Relaxed structures: Ni2Si

Biaxial strain was applied to Ni2Si in the (100) plane. Positive strain is tensile. The atoms and the rest of the lattice relaxed, so that the only stress is the imposed one.

Ni2Si (Pnma), -0.75% biaxial strain in the (100) plane, relaxed in r2SCAN:
{"group": "Pnma", "cell": {"a": 4.995, "b": 3.667, "c": 6.953}, "sites": [["Ni", "4c", 0.0409, 0.25, 0.7957], ["Ni", "4c", 0.1685, 0.25, 0.4392], ["Si", "4c", 0.2139, 0.25, 0.1142]]}

Ni2Si (Pnma), -0.75% biaxial strain in the (100) plane, relaxed in PBEsol:
{"group": "Pnma", "cell": {"a": 4.966, "b": 3.67, "c": 6.954}, "sites": [["Ni", "4c", 0.041, 0.25, 0.7934], ["Ni", "4c", 0.1698, 0.25, 0.4388], ["Si", "4c", 0.2113, 0.25, 0.113]]}

Ni2Si (Pnma), -0.75% biaxial strain in the (100) plane, relaxed in r2SCAN+rVV10:
{"group": "Pnma", "cell": {"a": 4.967, "b": 3.662, "c": 6.94}, "sites": [["Ni", "4c", 0.0413, 0.25, 0.7944], ["Ni", "4c", 0.1691, 0.25, 0.4391], ["Si", "4c", 0.2122, 0.25, 0.1137]]}

Ni2Si (Pnma), -0.75% biaxial strain in the (100) plane, relaxed in HSE06:
{"group": "Pnma", "cell": {"a": 5.09, "b": 3.633, "c": 6.903}, "sites": [["Ni", "4c", 0.0403, 0.25, 0.8038], ["Ni", "4c", 0.1624, 0.25, 0.4388], ["Si", "4c", 0.2216, 0.25, 0.1166]]}

Ni2Si (Pnma), -1.5% biaxial strain in the (100) plane, relaxed in r2SCAN:
{"group": "Pnma", "cell": {"a": 5.051, "b": 3.639, "c": 6.9}, "sites": [["Ni", "4c", 0.0401, 0.25, 0.7974], ["Ni", "4c", 0.1664, 0.25, 0.4388], ["Si", "4c", 0.2175, 0.25, 0.1147]]}

Ni2Si (Pnma), -1.5% biaxial strain in the (100) plane, relaxed in PBEsol:
{"group": "Pnma", "cell": {"a": 5.02, "b": 3.643, "c": 6.901}, "sites": [["Ni", "4c", 0.0401, 0.25, 0.7949], ["Ni", "4c", 0.1678, 0.25, 0.4384], ["Si", "4c", 0.2146, 0.25, 0.1132]]}

Ni2Si (Pnma), -1.5% biaxial strain in the (100) plane, relaxed in r2SCAN+rVV10:
{"group": "Pnma", "cell": {"a": 5.023, "b": 3.634, "c": 6.887}, "sites": [["Ni", "4c", 0.0404, 0.25, 0.7961], ["Ni", "4c", 0.167, 0.25, 0.4387], ["Si", "4c", 0.2158, 0.25, 0.1141]]}

Ni2Si (Pnma), -1.5% biaxial strain in the (100) plane, relaxed in HSE06:
{"group": "Pnma", "cell": {"a": 5.161, "b": 3.605, "c": 6.85}, "sites": [["Ni", "4c", 0.0396, 0.25, 0.8066], ["Ni", "4c", 0.1598, 0.25, 0.4388], ["Si", "4c", 0.2258, 0.25, 0.1178]]}

Ni2Si (Pnma), -2.25% biaxial strain in the (100) plane, relaxed in r2SCAN:
{"group": "Pnma", "cell": {"a": 5.12, "b": 3.611, "c": 6.848}, "sites": [["Ni", "4c", 0.0395, 0.25, 0.8002], ["Ni", "4c", 0.1636, 0.25, 0.4388], ["Si", "4c", 0.222, 0.25, 0.1158]]}

Ni2Si (Pnma), -2.25% biaxial strain in the (100) plane, relaxed in PBEsol:
{"group": "Pnma", "cell": {"a": 5.08, "b": 3.615, "c": 6.849}, "sites": [["Ni", "4c", 0.0395, 0.25, 0.7969], ["Ni", "4c", 0.1655, 0.25, 0.4382], ["Si", "4c", 0.2184, 0.25, 0.1139]]}

Ni2Si (Pnma), -2.25% biaxial strain in the (100) plane, relaxed in r2SCAN+rVV10:
{"group": "Pnma", "cell": {"a": 5.086, "b": 3.606, "c": 6.835}, "sites": [["Ni", "4c", 0.0398, 0.25, 0.7985], ["Ni", "4c", 0.1645, 0.25, 0.4386], ["Si", "4c", 0.2199, 0.25, 0.115]]}

Ni2Si (Pnma), -2.25% biaxial strain in the (100) plane, relaxed in HSE06:
{"group": "Pnma", "cell": {"a": 5.297, "b": 3.578, "c": 6.798}, "sites": [["Ni", "4c", 0.0381, 0.25, 0.8141], ["Ni", "4c", 0.1548, 0.25, 0.4394], ["Si", "4c", 0.2344, 0.25, 0.1211]]}

Ni2Si (Pnma), -2.25% biaxial strain in the (100) plane, other dimensions held, relaxed in r2SCAN:
{"group": "Pnma", "cell": {"a": 4.943, "b": 3.611, "c": 6.848}, "sites": [["Ni", "4c", 0.0414, 0.25, 0.7933], ["Ni", "4c", 0.1686, 0.25, 0.4382], ["Si", "4c", 0.2114, 0.25, 0.1126]]}

Ni2Si (Pnma), -2.25% biaxial strain in the (100) plane, other dimensions held, relaxed in PBEsol:
{"group": "Pnma", "cell": {"a": 4.916, "b": 3.615, "c": 6.849}, "sites": [["Ni", "4c", 0.0416, 0.25, 0.7914], ["Ni", "4c", 0.1696, 0.25, 0.4379], ["Si", "4c", 0.2091, 0.25, 0.1116]]}

Ni2Si (Pnma), -2.25% biaxial strain in the (100) plane, other dimensions held, relaxed in r2SCAN+rVV10:
{"group": "Pnma", "cell": {"a": 4.917, "b": 3.606, "c": 6.835}, "sites": [["Ni", "4c", 0.0418, 0.25, 0.7921], ["Ni", "4c", 0.1691, 0.25, 0.4381], ["Si", "4c", 0.2098, 0.25, 0.1121]]}

Ni2Si (Pnma), -2.25% biaxial strain in the (100) plane, other dimensions held, relaxed in HSE06:
{"group": "Pnma", "cell": {"a": 5.032, "b": 3.578, "c": 6.798}, "sites": [["Ni", "4c", 0.0408, 0.25, 0.8015], ["Ni", "4c", 0.1629, 0.25, 0.4384], ["Si", "4c", 0.2195, 0.25, 0.1155]]}
